Ni6SiGe2 (P-6)

Ni6SiGe2 was built from Pd2Ge (P-62m) by replacing 33.3% of the Ge by Si in an ordered pattern, then replacing Pd by Ni.

Quantum ESPRESSO relaxed the cell in PBEsol, with GBRV 1.5 ultrasoft PBEsol pseudopotentials, cutoffs of 45 Ry for the orbitals and 360 Ry for the density, and Gaussian smearing of 0.1 eV. A copy was also relaxed with the machine-learned potential PET-OMat-S and PBE (VASP).

Computing times, on virtual CPUs of a shared server
Method | k-points | One run
PBEsol (Quantum ESPRESSO) | 5×5×9 | 2.5 min on 2 CPUs
PBE (VASP) | 5×5×9 | not given
PET-OMat-S | n/a | under 1 s on 1 CPU
One run is the wall time to compute the 9-atom cell from scratch, at fixed geometry with those k-points, plus any analysis of its bands, orbitals and charges, which differs between methods.

The cell's proportions changed by 22% as it relaxed. The density of states is a broadened average over interpolated bands, and can be 20% or more from the value at the Fermi level itself. The properties listed below are for a state with no moment on Ni.

The crystal is hexagonal (P-6). Its primitive cell in POSCAR format:
Ni6SiGe2
1.0
3.244 0 5.6188
-6.4881 0 0
0 -2.7767 0
Si Ge Ni
1 2 6
Direct
0.6667 0.3333 0
0.3333 0.6667 0
0 0 0.5
0.63 0.0108 0.5
0.3808 0.37 0.5
0.9892 0.6192 0.5
0.997 0.293 0
0.707 0.704 0
0.296 0.003 0

At 0 K, PET-OMat-S finds no imaginary vibration in a supercell of 18 atoms.

Formation energy (eV/atom): PBEsol gives −0.428, PET-OMat-S gives −0.376, PBE gives −0.380
Volume per atom (Å³): PBEsol gives 11.25, PET-OMat-S gives 11.68, PBE gives 11.80
Bulk modulus (GPa): PET-OMat-S gives 175
Density of states at E_F (states/eV per atom): PBEsol gives 0.42, PBE gives 0.43

It has no band gap in PBEsol, and the states at the Fermi level are mainly Ni d.